Relaxed structures: CsRbK2Cl4

In CsRbK2Cl4, every Cs atom was replaced by Ag, Tl or Fr. Each began in the structure of CsRbK2Cl4, and the atoms and the lattice relaxed within its symmetry.

CsRbK2Cl4 (P2/m), relaxed in HSE06 (VASP):
{"group": "P2/m", "cell": {"a": 8.075, "b": 4.656, "c": 8.114, "beta": 109.34}, "sites": [["Cl", "2m", 0.2511, 0, 0.7338], ["Cl", "2n", 0.2639, 0.5, 0.2719], ["Cs", "1a", 0, 0, 0], ["K", "1f", 0, 0.5, 0.5], ["K", "1g", 0.5, 0, 0.5], ["Rb", "1e", 0.5, 0.5, 0]]}

CsRbK2Cl4 (P2/m), relaxed in PBEsol (VASP):
{"group": "P2/m", "cell": {"a": 7.936, "b": 4.576, "c": 7.977, "beta": 109.33}, "sites": [["Cl", "2m", 0.2511, 0, 0.7336], ["Cl", "2n", 0.2641, 0.5, 0.2721], ["Cs", "1a", 0, 0, 0], ["K", "1f", 0, 0.5, 0.5], ["K", "1g", 0.5, 0, 0.5], ["Rb", "1e", 0.5, 0.5, 0]]}

CsRbK2Cl4 (P2/m), relaxed in WC (GPAW):
{"group": "P2/m", "cell": {"a": 7.955, "b": 4.586, "c": 7.991, "beta": 109.34}, "sites": [["Cl", "2m", 0.251, 0, 0.7338], ["Cl", "2n", 0.2639, 0.5, 0.2719], ["Cs", "1a", 0, 0, 0], ["K", "1f", 0, 0.5, 0.5], ["K", "1g", 0.5, 0, 0.5], ["Rb", "1e", 0.5, 0.5, 0]]}

CsRbK2Cl4 (P2/m), relaxed in rSCAN (VASP):
{"group": "P2/m", "cell": {"a": 7.991, "b": 4.605, "c": 8.053, "beta": 109.26}, "sites": [["Cl", "2m", 0.2514, 0, 0.7321], ["Cl", "2n", 0.2655, 0.5, 0.2745], ["Cs", "1a", 0, 0, 0], ["K", "1f", 0, 0.5, 0.5], ["K", "1g", 0.5, 0, 0.5], ["Rb", "1e", 0.5, 0.5, 0]]}

CsRbK2Cl4 (P2/m), relaxed in SCAN+rVV10 (VASP):
{"group": "P2/m", "cell": {"a": 7.91, "b": 4.561, "c": 7.985, "beta": 109.25}, "sites": [["Cl", "2m", 0.2507, 0, 0.7305], ["Cl", "2n", 0.2646, 0.5, 0.2748], ["Cs", "1a", 0, 0, 0], ["K", "1f", 0, 0.5, 0.5], ["K", "1g", 0.5, 0, 0.5], ["Rb", "1e", 0.5, 0.5, 0]]}

CsRbK2Cl4 (P2/m), relaxed in AM05 (SIESTA):
{"group": "P2/m", "cell": {"a": 8.09, "b": 4.666, "c": 8.117, "beta": 109.39}, "sites": [["Cl", "2m", 0.2507, 0, 0.7346], ["Cl", "2n", 0.2629, 0.5, 0.2706], ["Cs", "1a", 0, 0, 0], ["K", "1f", 0, 0.5, 0.5], ["K", "1g", 0.5, 0, 0.5], ["Rb", "1e", 0.5, 0.5, 0]]}

AgRbK2Cl4 (P2/m), relaxed in PBEsol (VASP):
{"group": "P2/m", "cell": {"a": 7.391, "b": 4.499, "c": 7.485, "beta": 108.72}, "sites": [["Ag", "1a", 0, 0, 0], ["Cl", "2m", 0.2136, 0, 0.8019], ["Cl", "2n", 0.2649, 0.5, 0.2548], ["K", "1e", 0.5, 0.5, 0], ["K", "1g", 0.5, 0, 0.5], ["Rb", "1f", 0, 0.5, 0.5]]}

AgRbK2Cl4 (P2/m), relaxed in r2SCAN (VASP):
{"group": "P2/m", "cell": {"a": 7.458, "b": 4.493, "c": 7.56, "beta": 109.15}, "sites": [["Ag", "1a", 0, 0, 0], ["Cl", "2m", 0.2232, 0, 0.7945], ["Cl", "2n", 0.2555, 0.5, 0.2455], ["K", "1e", 0.5, 0.5, 0], ["K", "1g", 0.5, 0, 0.5], ["Rb", "1f", 0, 0.5, 0.5]]}

TlRbK2Cl4 (P2/m), relaxed in HSE06 (VASP):
{"group": "P2/m", "cell": {"a": 7.903, "b": 4.566, "c": 7.934, "beta": 109.37}, "sites": [["Cl", "2m", 0.2443, 0, 0.7393], ["Cl", "2n", 0.2516, 0.5, 0.2598], ["K", "1f", 0, 0.5, 0.5], ["K", "1g", 0.5, 0, 0.5], ["Rb", "1e", 0.5, 0.5, 0], ["Tl", "1a", 0, 0, 0]]}

TlRbK2Cl4 (P2/m), relaxed in PBEsol (VASP):
{"group": "P2/m", "cell": {"a": 7.743, "b": 4.484, "c": 7.782, "beta": 109.4}, "sites": [["Cl", "2m", 0.2433, 0, 0.74], ["Cl", "2n", 0.2498, 0.5, 0.2583], ["K", "1f", 0, 0.5, 0.5], ["K", "1g", 0.5, 0, 0.5], ["Rb", "1e", 0.5, 0.5, 0], ["Tl", "1a", 0, 0, 0]]}

TlRbK2Cl4 (P2/m), relaxed in WC (GPAW):
{"group": "P2/m", "cell": {"a": 7.75, "b": 4.483, "c": 7.787, "beta": 109.37}, "sites": [["Cl", "2m", 0.2428, 0, 0.7402], ["Cl", "2n", 0.2492, 0.5, 0.2577], ["K", "1f", 0, 0.5, 0.5], ["K", "1g", 0.5, 0, 0.5], ["Rb", "1e", 0.5, 0.5, 0], ["Tl", "1a", 0, 0, 0]]}

TlRbK2Cl4 (P2/m), relaxed in AM05 (SIESTA):
{"group": "P2/m", "cell": {"a": 7.9, "b": 4.569, "c": 7.927, "beta": 109.39}, "sites": [["Cl", "2m", 0.2435, 0, 0.7401], ["Cl", "2n", 0.2501, 0.5, 0.2583], ["K", "1f", 0, 0.5, 0.5], ["K", "1g", 0.5, 0, 0.5], ["Rb", "1e", 0.5, 0.5, 0], ["Tl", "1a", 0, 0, 0]]}

FrRbK2Cl4 (P2/m), relaxed in PBEsol (VASP):
{"group": "P2/m", "cell": {"a": 7.985, "b": 4.597, "c": 8.035, "beta": 109.26}, "sites": [["Cl", "2m", 0.2533, 0, 0.7319], ["Cl", "2n", 0.2682, 0.5, 0.2763], ["Fr", "1a", 0, 0, 0], ["K", "1f", 0, 0.5, 0.5], ["K", "1g", 0.5, 0, 0.5], ["Rb", "1e", 0.5, 0.5, 0]]}

FrRbK2Cl4 (P2/m), relaxed in rSCAN (VASP):
{"group": "P2/m", "cell": {"a": 8.04, "b": 4.622, "c": 8.122, "beta": 109.14}, "sites": [["Cl", "2m", 0.2537, 0, 0.7305], ["Cl", "2n", 0.2696, 0.5, 0.2789], ["Fr", "1a", 0, 0, 0], ["K", "1f", 0, 0.5, 0.5], ["K", "1g", 0.5, 0, 0.5], ["Rb", "1e", 0.5, 0.5, 0]]}

FrRbK2Cl4 (P2/m), relaxed in SCAN+rVV10 (VASP):
{"group": "P2/m", "cell": {"a": 7.948, "b": 4.566, "c": 8.056, "beta": 109.07}, "sites": [["Cl", "2m", 0.2517, 0, 0.7287], ["Cl", "2n", 0.2716, 0.5, 0.2797], ["Fr", "1a", 0, 0, 0], ["K", "1f", 0, 0.5, 0.5], ["K", "1g", 0.5, 0, 0.5], ["Rb", "1e", 0.5, 0.5, 0]]}

FrRbK2Cl4 (P2/m), held on the lattice of CsRbK2Cl4, relaxed in HSE06 (VASP):
{"group": "P2/m", "cell": {"a": 8.075, "b": 4.656, "c": 8.114, "beta": 109.34}, "sites": [["Cl", "2m", 0.2531, 0, 0.7317], ["Cl", "2n", 0.2681, 0.5, 0.2764], ["Fr", "1a", 0, 0, 0], ["K", "1f", 0, 0.5, 0.5], ["K", "1g", 0.5, 0, 0.5], ["Rb", "1e", 0.5, 0.5, 0]]}

FrRbK2Cl4 (P2/m), held on the lattice of CsRbK2Cl4, relaxed in PBEsol (VASP):
{"group": "P2/m", "cell": {"a": 7.936, "b": 4.576, "c": 7.977, "beta": 109.33}, "sites": [["Cl", "2m", 0.2532, 0, 0.7314], ["Cl", "2n", 0.2685, 0.5, 0.2768], ["Fr", "1a", 0, 0, 0], ["K", "1f", 0, 0.5, 0.5], ["K", "1g", 0.5, 0, 0.5], ["Rb", "1e", 0.5, 0.5, 0]]}

FrRbK2Cl4 (P2/m), held on the lattice of CsRbK2Cl4, relaxed in r2SCAN (VASP):
{"group": "P2/m", "cell": {"a": 8.003, "b": 4.61, "c": 8.071, "beta": 109.23}, "sites": [["Cl", "2m", 0.2535, 0, 0.7298], ["Cl", "2n", 0.2701, 0.5, 0.2791], ["Fr", "1a", 0, 0, 0], ["K", "1f", 0, 0.5, 0.5], ["K", "1g", 0.5, 0, 0.5], ["Rb", "1e", 0.5, 0.5, 0]]}
